Relaxed structures: HfGeO4

The amount of Ir in HfGeO4 was varied, by putting it in place of one Ge atom in cells of 48 and 24 atoms. In each cell the atoms and the lattice relaxed.

Ir substituting for Ge in HfGeO4 (I41/a), 12.5% Ir, spin-polarized, relaxed in HSE06:
48
Lattice="4.9843 -4.8934 0 4.8611 4.7704 0 4.9227 -0.0615 10.4855" pbc="T T T"
O 6.167 -1.642 0.837
O 8.607 1.454 0.837
O 3.561 1.351 0.944
O 6.228 3.354 0.944
O 8.697 -1.017 1.722
O 6.077 0.829 1.722
O 5.828 -4.038 1.753
O 4.085 -0.921 1.753
Ir 2.464 -0.033 2.222
Ge 7.387 -0.094 2.527
Hf 4.956 -2.479 2.68
Hf 4.895 2.353 2.703
O 6.579 -1.355 3.473
O 8.195 1.167 3.473
O 3.285 1.257 3.463
O 6.505 3.448 3.463
O 5.798 -3.584 4.423
O 4.115 -1.375 4.423
O 9.042 -1.412 4.395
O 5.732 1.224 4.395
Hf 7.417 -2.522 5.207
Hf 7.357 2.333 5.207
Ge 4.922 -0.072 5.281
Ge 9.852 -0.116 5.281
O 8.59 -4.096 6.107
O 11.168 -0.986 6.107
O 6.248 -0.924 6.111
O 8.526 0.735 6.111
O 8.552 -1.681 7
O 11.144 1.429 7.008
O 6.222 1.493 7
O 8.491 3.153 7.008
Ge 9.879 -2.541 7.795
Hf 12.31 -0.156 7.841
Ge 9.817 2.291 7.821
Hf 7.387 -0.094 7.865
O 9.049 -3.816 8.71
O 10.709 -1.266 8.71
O 5.786 -1.217 8.748
O 8.988 1.029 8.748
O 13.182 -1.311 9.609
O 8.262 -1.216 9.609
O 6.512 1.027 9.609
O 11.438 0.999 9.609
Hf 9.853 -4.9 10.458
Ge 7.419 -2.497 10.472
Hf 9.905 -0.182 10.458
Ge 7.354 2.309 10.472

Ir substituting for Ge in HfGeO4 (I41/a), 12.5% Ir, spin-polarized, relaxed in PBEsol:
48
Lattice="4.9961 -4.9001 0 4.8564 4.7604 0 4.9263 -0.0698 10.4534" pbc="T T T"
O 6.172 -1.639 0.853
O 8.613 1.426 0.853
O 3.575 1.34 0.95
O 6.214 3.347 0.95
O 5.834 -4.047 1.747
O 8.71 -1.048 1.699
O 4.095 -0.926 1.747
O 6.074 0.835 1.699
Ir 2.466 -0.037 2.212
Ge 7.392 -0.107 2.505
Hf 4.964 -2.487 2.671
Hf 4.894 2.343 2.688
O 6.579 -1.368 3.474
O 3.292 1.248 3.463
O 8.205 1.154 3.474
O 6.497 3.439 3.463
O 5.816 -3.587 4.4
O 4.113 -1.386 4.4
O 9.043 -1.429 4.368
O 5.742 1.216 4.368
Hf 7.427 -2.532 5.187
Hf 7.357 2.319 5.187
Ge 4.926 -0.082 5.272
Ge 9.859 -0.132 5.272
O 8.604 -4.088 6.101
O 6.255 -0.953 6.107
O 11.177 -1.025 6.101
O 8.529 0.74 6.107
O 8.553 -1.677 6.967
O 11.157 1.392 6.973
O 6.232 1.463 6.967
O 8.484 3.155 6.973
Ge 9.89 -2.557 7.755
Hf 12.319 -0.176 7.823
Hf 7.392 -0.107 7.848
Ge 9.821 2.274 7.781
O 9.055 -3.828 8.695
O 10.726 -1.285 8.695
O 5.8 -1.228 8.734
O 8.984 1.014 8.734
O 13.198 -1.321 9.564
O 8.274 -1.225 9.576
O 6.511 1.012 9.576
O 11.439 0.968 9.564
Hf 9.872 -4.918 10.421
Ge 7.426 -2.515 10.446
Hf 9.909 -0.195 10.421
Ge 7.359 2.302 10.446

Ir substituting for Ge in HfGeO4 (I41/a), 12.5% Ir, spin-polarized, relaxed in r2SCAN:
48
Lattice="4.9851 -4.896 0 4.8659 4.777 0 4.9255 -0.0595 10.4967" pbc="T T T"
O 6.17 -1.643 0.836
O 8.613 1.461 0.836
O 3.583 1.365 0.94
O 6.214 3.348 0.94
O 8.702 -1.013 1.726
O 6.08 0.831 1.726
O 5.821 -4.041 1.757
O 4.096 -0.918 1.757
Ir 2.466 -0.032 2.23
Ge 7.391 -0.091 2.535
Hf 4.958 -2.48 2.683
Hf 4.899 2.357 2.697
O 6.58 -1.357 3.479
O 8.202 1.174 3.479
O 3.294 1.263 3.472
O 6.503 3.451 3.472
O 5.805 -3.586 4.426
O 4.112 -1.374 4.426
O 9.043 -1.411 4.399
O 5.739 1.228 4.399
Hf 7.42 -2.519 5.215
Hf 7.363 2.336 5.215
Ge 4.924 -0.07 5.284
Ge 9.858 -0.113 5.284
O 8.592 -4.092 6.112
O 11.176 -0.986 6.112
O 6.252 -0.924 6.116
O 8.53 0.741 6.116
O 8.552 -1.677 7.01
O 11.154 1.433 7.016
O 6.23 1.494 7.01
O 8.494 3.162 7.016
Ge 9.884 -2.539 7.803
Hf 12.317 -0.151 7.849
Ge 9.824 2.297 7.829
Hf 7.391 -0.091 7.875
O 9.051 -3.817 8.718
O 10.716 -1.262 8.718
O 5.791 -1.215 8.756
O 8.991 1.033 8.756
O 13.19 -1.303 9.618
O 8.266 -1.209 9.624
O 6.517 1.027 9.624
O 11.444 1.001 9.618
Hf 9.854 -4.901 10.469
Ge 7.419 -2.497 10.48
Hf 9.913 -0.178 10.469
Ge 7.364 2.314 10.48

Ir substituting for Ge in HfGeO4 (I41/a), 25% Ir, spin-polarized, relaxed in HSE06:
24
Lattice="-2.4344 -2.3494 -5.2203 -2.4344 -2.3494 5.2203 -5.1082 4.9379 0" pbc="T T T"
Ge -4.995 0.11 -5.17
O -3.712 -0.785 -4.358
O -6.142 1.157 -4.249
Hf -2.494 0.06 -2.574
Hf -7.483 0.179 -2.499
O -4.128 -1.047 -1.757
O -5.871 1.269 -1.714
O -1.614 -1.075 -0.833
O -6.61 -0.958 -0.838
O -3.375 1.194 -0.833
O -8.356 1.317 -0.838
Ge -2.428 -2.34 0.05
Hf -4.946 0.076 -0.044
O -3.711 -1.445 0.863
O -6.389 1.551 0.972
O -1.156 -0.89 1.732
O -3.833 1.009 1.732
O -4.001 -3.85 1.755
O -5.857 -0.729 1.755
Ir -7.483 0.179 2.232
Ge -2.494 0.06 2.471
O -3.295 -1.183 3.464
O -6.66 1.439 3.506
Hf -2.477 -2.306 5.176

Ir substituting for Ge in HfGeO4 (I41/a), 25% Ir, spin-polarized, relaxed in PBEsol:
24
Lattice="-2.4293 -2.3404 -5.2029 -2.4293 -2.3404 5.2029 -5.1273 4.95 0" pbc="T T T"
Ge -5.006 0.116 -5.14
O -3.721 -0.802 -4.319
O -6.167 1.185 -4.229
Hf -2.496 0.067 -2.558
Hf -7.489 0.202 -2.494
O -4.126 -1.038 -1.738
O -5.883 1.289 -1.698
O -1.608 -1.057 -0.846
O -6.612 -0.939 -0.841
O -3.385 1.191 -0.846
O -8.367 1.343 -0.841
Hf -4.959 0.093 -0.052
Ge -2.416 -2.322 0.063
O -3.702 -1.404 0.884
O -6.383 1.559 0.974
O -3.991 -3.827 1.745
O -1.141 -0.91 1.711
O -5.86 -0.719 1.745
O -3.852 1.045 1.711
Ir -7.489 0.202 2.217
Ge -2.496 0.067 2.432
O -3.296 -1.168 3.465
O -6.667 1.455 3.505
Hf -2.464 -2.299 5.151

Ir substituting for Ge in HfGeO4 (I41/a), 25% Ir, spin-polarized, relaxed in r2SCAN:
24
Lattice="-2.4383 -2.3546 -5.2264 -2.4383 -2.3546 5.2264 -5.1088 4.9408 0" pbc="T T T"
Ge -5.004 0.107 -5.182
O -3.718 -0.788 -4.365
O -6.164 1.145 -4.259
Hf -2.496 0.058 -2.577
Hf -7.489 0.174 -2.509
O -4.131 -1.049 -1.758
O -5.881 1.264 -1.713
O -1.612 -1.076 -0.837
O -6.615 -0.962 -0.836
O -3.381 1.192 -0.837
O -8.363 1.309 -0.836
Hf -4.948 0.072 -0.042
Ge -7.535 2.595 0.045
O -3.713 -1.451 0.862
O -6.376 1.557 0.968
O -1.154 -0.891 1.738
O -3.839 1.007 1.738
O -4.016 -3.86 1.758
O -5.853 -0.734 1.758
Ir -7.489 0.174 2.238
Ge -2.496 0.058 2.477
O -3.3 -1.189 3.468
O -6.659 1.438 3.514
Hf -2.483 -2.311 5.184
